Relaxed structures: MnCr2Se4

One point defect at a time was put into MnCr2Se4: Cr vacancy; Cr-on-Mn antisite; H interstitial. The perfect cell has 28 atoms. Its lattice was held, and the atoms relaxed.

A neutral Cr vacancy in MnCr2Se4 (P-1), 28-atom cell, spin-polarized, relaxed in PBEsol:
27
Lattice="3.6888 -1.8295 5.5346 -6.553 -5.3655 0.0687 2.8487 -7.0934 -5.4792" pbc="T T T"
Cr -1.209 -8.867 -3.904
Se 3.089 -7.172 -2.962
Se -3.441 -8.963 -2.907
Se -0.401 -10.701 -2.51
Se -0.292 -7.081 -2.479
Cr -2.556 -10.795 -1.471
Cr 4.05 -8.898 -1.504
Cr -2.528 -7.192 -1.446
Se 1.809 -12.441 -0.083
Se 1.853 -8.889 -0.12
Se -4.745 -7.219 -0.061
Se 1.878 -5.321 -0.084
Mn 0.038 -10.692 -0.048
Mn 0.003 -7.086 0.047
Mn 0.007 -3.606 -0.002
Mn -6.447 -5.403 0.103
Se -1.866 -8.938 0.249
Se 4.69 -7.143 0.211
Se -1.874 -1.793 0.179
Se -1.816 -5.371 0.255
Cr 2.506 -7.123 1.592
Cr 2.533 -3.467 1.644
Se 0.257 -7.24 2.613
Se 0.294 -3.642 2.595
Se 3.389 -5.325 3.024
Se -3.118 -7.101 3.163
Cr 1.163 -5.47 4.055

A neutral Cr-on-Mn antisite in MnCr2Se4 (P-1), 28-atom cell, spin-polarized, relaxed in PBEsol:
{"group": "P-1", "cell": {"a": 6.898, "b": 8.47, "c": 9.405, "alpha": 76.19, "beta": 83.95, "gamma": 76.16}, "sites": [["Cr", "1a", 0, 0, 0], ["Cr", "2i", 0.0753, 0.4317, 0.2047], ["Cr", "2i", 0.1753, 0.319, 0.5488], ["Cr", "2i", 0.3257, 0.1827, 0.9525], ["Cr", "2i", 0.425, 0.0684, 0.2934], ["Mn", "1h", 0.5, 0.5, 0.5], ["Mn", "2i", 0.2473, 0.7512, 0.7514], ["Se", "2i", 0.0364, 0.6903, 0.9931], ["Se", "2i", 0.0773, 0.1664, 0.3845], ["Se", "2i", 0.1758, 0.5829, 0.3673], ["Se", "2i", 0.2078, 0.061, 0.7614], ["Se", "2i", 0.2891, 0.4398, 0.7419], ["Se", "2i", 0.3217, 0.917, 0.1323], ["Se", "2i", 0.4254, 0.3335, 0.116], ["Se", "2i", 0.4632, 0.8125, 0.5082]]}

A neutral H interstitial in MnCr2Se4 (P-1), 28-atom cell, spin-polarized, relaxed in PBEsol:
29
Lattice="3.6888 -1.8295 5.5346 -6.553 -5.3655 0.0687 2.8487 -7.0934 -5.4792" pbc="T T T"
Cr -1.192 -8.758 -3.952
Se -3.441 -8.938 -2.957
Se 3.148 -7.13 -2.967
Se -0.322 -10.555 -2.487
Se -0.264 -7.039 -2.479
Cr 4.054 -8.972 -1.583
Cr -2.526 -7.197 -1.493
Cr -2.561 -10.678 -1.438
Se 1.872 -8.908 -0.199
Se 1.858 -12.423 -0.093
Se -4.671 -7.135 -0.089
Se 1.889 -5.287 -0.075
Mn -0.037 -10.639 0.046
Mn 0.014 -3.538 -0.034
Mn 0.006 -7.127 0.061
Se 4.67 -7.141 0.122
Se -1.884 -5.337 0.152
Se -1.862 -1.745 0.164
Se -1.918 -8.892 0.281
Cr 2.547 -7.165 1.51
Cr -4.02 -5.259 1.535
Cr 2.495 -3.444 1.703
Se 0.183 -3.639 2.494
Se 0.302 -7.217 2.577
Se -3.053 -6.968 3.018
Se 3.42 -5.365 2.95
H 2.403 -3.482 3.266
Cr 1.148 -5.392 4.012
Mn -2.826 -7.176 5.58
